Orthorhombic IrAg5 from first principles

This crystal was built from PtAg5 (Cmmm) by replacing Pt by Ir.

Method
Structure relaxed by r2SCAN in a DFT program. Relaxed separately: the hybrid HSE06, PBEsol and the machine-learned potential PET-OMat-S.

Computing times, on virtual CPUs of a shared Intel Xeon server
Method | k-points | One run
r2SCAN | 9×9×9 | 3 min on 1 CPU
PBEsol | 9×9×9 | 2.2 min on 1 CPU
r2SCAN+SOC | 9×9×9 | 2.7 min on 4 CPUs
HSE06 | 7×7×7 | 2.2 min on 6 CPUs
HSEsol | 7×7×7 | 2 min on 6 CPUs
PET-OMat-S | n/a | under 1 s on 1 CPU
One run is the wall time to compute the 6-atom cell from scratch, at fixed geometry with those k-points, plus any analysis of its bands, orbitals and charges, which differs between methods.

HSE06 tends to make a metal's bands too wide and its moments too large, so a GGA is often nearer to measurement. The density of states is a broadened average over interpolated bands, and can be 20% or more from the value at the Fermi level itself.

Properties
Property | r2SCAN | HSE06 | PBEsol | PET-OMat-S
Formation energy (eV/atom) | 0.265 | 0.297 | 0.268 | 0.242
Volume per atom (Å³) | 16.63 | 16.87 | 16.11 | 17.10
Bulk modulus (GPa) | n/a | n/a | 147 | 113
Density of states at E_F (states/eV per atom) | 0.43 | 0.30 | 0.49 | n/a
Shear modulus (GPa) | n/a | n/a | 40 | 31
Debye temperature from elasticity (K) | n/a | n/a | 236 | 210
Highest phonon at Γ (cm⁻¹) | 179 | 176 | 191 | 171

It has no band gap in r2SCAN. It has none in HSE06 or HSEsol either.

Stability
At 0 K, r2SCAN finds no imaginary vibration at the zone centre. In r2SCAN it is unstable against its elements.

Structure
The crystal is orthorhombic (Cmmm). Its primitive cell in POSCAR format:
IrAg5
1.0
2.062 -6.0269 0
2.062 6.0269 0
0 0 4.0152
Ag Ir
5 1
Direct
0.5 0.5 0.5
0.6652 0.3348 0
0.3348 0.6652 0
0.8366 0.1634 0.5
0.1634 0.8366 0.5
0 0 0